Computed properties of Mn2CoSi3 (Cmmm)

This crystal was derived from Mn2CoSn3 (Cmmm) by replacing Sn by Si.

Structure relaxed by PBEsol in the program VASP. Also run on that structure: TASK (VASP). Relaxed separately: the machine-learned potential PET-OMat-S.

Computing times, on virtual CPUs of a shared Intel Xeon server
Method | k-points | One run
PBEsol (VASP) | 8×8×8 | not given
TASK (VASP) | 8×8×8 | not given
r2SCAN (VASP) | 8×8×8 | not given
RPA@PBEsol (VASP) | n/a | not given
PET-OMat-S | n/a | under 1 s on 1 CPU
PBEsol+DMFT (w2dynamics) | 10×10×10 | 8.8 min on 8 CPUs
One run is the wall time to compute the 6-atom cell from scratch, at fixed geometry with those k-points, plus any analysis of its bands, orbitals and charges, which differs between methods. The RPA's time for a cell covers about twenty starts of its program, on the primitive cell and several k-meshes, which count as one run. DMFT's k-points and times are for primitive cells, which can have fewer atoms, and one run covers its bands and all the iterations of its loop.

The formation energy's elemental references include antiferromagnetic fcc Mn. The anisotropy is the energy with the spins across an axis, as a mean over such directions, less that with them along it. Here that axis is the orthorhombic axis of 8.29 Å. It is the spin-orbit part alone, with no dipolar or shape energy, for a perfectly ordered crystal at 0 K, from the magnetic force theorem on a finer k-mesh than the one listed (in the first method, 15×15×17). In tests on 17 metals, PBEsol gave the measured sign for 16, but came within a factor of two for only 10. TASK is a meta-GGA for band gaps, whose exchange depends strongly on the kinetic energy density, with LDA correlation. Bulk Mn2CoSi3 was computed with parallel spins. At its relaxed geometry under PBEsol, the lower of two antiparallel starts ends about 20 meV per magnetic atom lower, so the moment, gap and stability given are not the ground state's.

The crystal is orthorhombic (Cmmm). Its primitive cell in extended XYZ format, in Å:
6
Lattice="2.4513 -4.1445 0 2.4513 4.1445 0 0 0 3.8481" pbc="T T T"
Mn 1.226 2.072 0
Mn 1.226 -2.072 0
Co 0 0 0
Si 2.451 0 0
Si 2.451 -2.726 1.924
Si 2.451 2.726 1.924

Property | Method and value
Formation energy (eV/atom) | PBEsol gives −0.356, PET-OMat-S gives −0.301
Spin moment per atom (μB) | PBEsol gives 0.66, TASK gives 0.92
Volume per atom (Å³) | PBEsol gives 13.03, PET-OMat-S gives 13.23
Magnetocrystalline anisotropy (positive for an easy axis), in meV/atom | PBEsol gives −0.024

It has no band gap in PBEsol, and the states at the Fermi level are mainly Mn d and Co d. Dynamical mean-field theory (PBEsol+DMFT in w2dynamics; U = 7.3 eV and J = 0.88 eV on Co d; U = 6 eV and J = 0.76 eV on Mn d) describes the paramagnet at 600 K. Such results depend on U and J. The paramagnet is a metal whose quasiparticles are damped, so its mass enhancement is rough. It has a mass enhancement of 2.5 and unscreened d moments of up to 1.2 μB.

At 0 K, PET-OMat-S finds no imaginary vibration in a supercell of 48 atoms. The RPA's numerical error is about 5 meV per atom in a crystal with a clear gap and 15 in one without (40 in a magnetic metal), or at times three times that, so it doesn't resolve smaller differences. Its formation energies count from magnetic elements whose own energies can be 0.1 to 0.2 eV per atom off. In RPA@PBEsol (VASP), at the PBEsol geometry and so with some strain energy, this crystal's formation energy from the elements is −0.189 eV/atom.